Relaxed structures: InTe

The amount of P in strained InTe was varied, by putting it in place of one Te atom in cells of 32, 16 and 8 atoms. In each cell the atoms and the lattice normal to the strained plane relaxed.

InTe (I4/mmm), under +1% of biaxial strain in the (001) plane, relaxed in LDA:
{"group": "I4/mmm", "cell": {"a": 4.341, "c": 6.073}, "sites": [["In", "2a", 0, 0, 0], ["Te", "2b", 0, 0, 0.5]]}

P substituting for Te in InTe (I4/mmm), under +1% of biaxial strain in the (001) plane, 6.25% P, relaxed in LDA:
{"group": "I4/mmm", "cell": {"a": 12.277, "c": 12.054}, "sites": [["In", "4d", 0, 0.5, 0.25], ["In", "4e", 0, 0, 0.233], ["In", "8f", 0.25, 0.25, 0.25], ["In", "8i", 0, 0.2292, 0], ["In", "8j", 0, 0.2503, 0.5], ["P", "2a", 0, 0, 0], ["Te", "2b", 0, 0, 0.5], ["Te", "4c", 0, 0.5, 0], ["Te", "8h", 0.2492, 0.2492, 0], ["Te", "16n", 0, 0.2495, 0.2494]]}

P substituting for Te in InTe (I4/mmm), under +1% of biaxial strain in the (001) plane, 12.5% P, relaxed in LDA:
{"group": "I4/mmm", "cell": {"a": 8.681, "c": 11.856}, "sites": [["In", "4d", 0, 0.5, 0.25], ["In", "4e", 0, 0, 0.262], ["In", "8h", 0.233, 0.233, 0.5], ["P", "2b", 0, 0, 0.5], ["Te", "2a", 0, 0, 0], ["Te", "4c", 0, 0.5, 0], ["Te", "8f", 0.25, 0.25, 0.25]]}

P substituting for Te in InTe (I4/mmm), under +1% of biaxial strain in the (001) plane, 25% P, relaxed in LDA:
8
Lattice="-4.3407 4.3407 0 -4.3407 -4.3407 0 -4.3407 0 5.7746" pbc="T T T"
In -4.318 0.052 0.19
In -6.742 -2.478 2.874
Te -8.658 0.057 2.874
P -4.318 0.057 2.874
In -6.235 1.862 2.874
In -4.318 0.052 5.559
Te -10.829 -2.029 5.762
Te -6.488 -2.029 5.762
